Relaxed structures: Cs2SrSn2Se2S2

In Cs2SrSn2Se2S2, every Sn atom was replaced by Ge or Pb. Each began in the structure of Cs2SrSn2Se2S2, and the atoms and the lattice relaxed within its symmetry.

Cs2SrSn2Se2S2 (C2/m), relaxed in r2SCAN (our DFT code):
{"group": "C2/m", "cell": {"a": 18.62, "b": 4.153, "c": 8.737, "beta": 114.35}, "sites": [["Cs", "4i", 0.1181, 0, 0.6722], ["S", "4i", 0.0294, 0.5, 0.2668], ["Se", "4i", 0.1821, 0, 0.1299], ["Sn", "4i", 0.1745, 0.5, 0.3306], ["Sr", "2a", 0, 0, 0]]}

Cs2SrSn2Se2S2 (C2/m), relaxed in LDA (VASP):
{"group": "C2/m", "cell": {"a": 17.906, "b": 4.108, "c": 8.612, "beta": 118.64}, "sites": [["Cs", "4i", 0.1128, 0, 0.6753], ["S", "4i", 0.0403, 0.5, 0.2797], ["Se", "4i", 0.1899, 0, 0.127], ["Sn", "4i", 0.1912, 0.5, 0.3403], ["Sr", "2a", 0, 0, 0]]}

Cs2SrSn2Se2S2 (C2/m), relaxed in PBEsol (CP2K):
{"group": "C2/m", "cell": {"a": 18.545, "b": 4.213, "c": 8.824, "beta": 118.27}, "sites": [["Cs", "4i", 0.1138, 0, 0.6759], ["S", "4i", 0.0377, 0.5, 0.2747], ["Se", "4i", 0.1866, 0, 0.1268], ["Sn", "4i", 0.1874, 0.5, 0.3378], ["Sr", "2a", 0, 0, 0]]}

Cs2SrGe2Se2S2 (C2/m), relaxed in PBEsol (CP2K):
{"group": "C2/m", "cell": {"a": 17.797, "b": 4.045, "c": 8.72, "beta": 117.37}, "sites": [["Cs", "4i", 0.1178, 0, 0.5541], ["Ge", "4i", 0.1914, 0.5, 0.0361], ["S", "4i", 0.0515, 0.5, 0.8123], ["Se", "4i", 0.1892, 0, 0.2339], ["Sr", "2a", 0, 0, 0]]}

Cs2SrPb2Se2S2 (C2/m), relaxed in LDA (VASP):
{"group": "C2/m", "cell": {"a": 18.122, "b": 4.136, "c": 8.508, "beta": 115.97}, "sites": [["Cs", "4i", 0.1138, 0, 0.6706], ["Pb", "4i", 0.1805, 0.5, 0.3383], ["S", "4i", 0.0259, 0.5, 0.2683], ["Se", "4i", 0.1876, 0, 0.1248], ["Sr", "2a", 0, 0, 0]]}

Cs2SrPb2Se2S2 (C2/m), relaxed in PBEsol (CP2K):
{"group": "C2/m", "cell": {"a": 18.816, "b": 4.256, "c": 8.813, "beta": 116.49}, "sites": [["Cs", "4i", 0.1134, 0, 0.6776], ["Pb", "4i", 0.1786, 0.5, 0.3375], ["S", "4i", 0.0252, 0.5, 0.2629], ["Se", "4i", 0.1851, 0, 0.1281], ["Sr", "2a", 0, 0, 0]]}

Cs2SrGe2Se2S2 (C2/m), held on the lattice of Cs2SrSn2Se2S2, relaxed in r2SCAN (our DFT code) (doubtful: two programs disagree under PBEsol):
{"group": "C2/m", "cell": {"a": 18.622, "b": 4.152, "c": 8.736, "beta": 114.36}, "sites": [["Cs", "4i", 0.1268, 0, 0.6717], ["Ge", "4i", 0.1682, 0.5, 0.3211], ["S", "4i", 0.0359, 0.5, 0.2701], ["Se", "4i", 0.18, 0, 0.1417], ["Sr", "2a", 0, 0, 0]]}

Cs2SrGe2Se2S2 (C2/m), held on the lattice of Cs2SrSn2Se2S2, relaxed in PBEsol (CP2K):
{"group": "C2/m", "cell": {"a": 18.542, "b": 4.212, "c": 8.821, "beta": 118.2}, "sites": [["Cs", "4i", 0.1216, 0, 0.6797], ["Ge", "4i", 0.1814, 0.5, 0.3355], ["S", "4i", 0.0439, 0.5, 0.2775], ["Se", "4i", 0.1858, 0, 0.1475], ["Sr", "2a", 0, 0, 0]]}
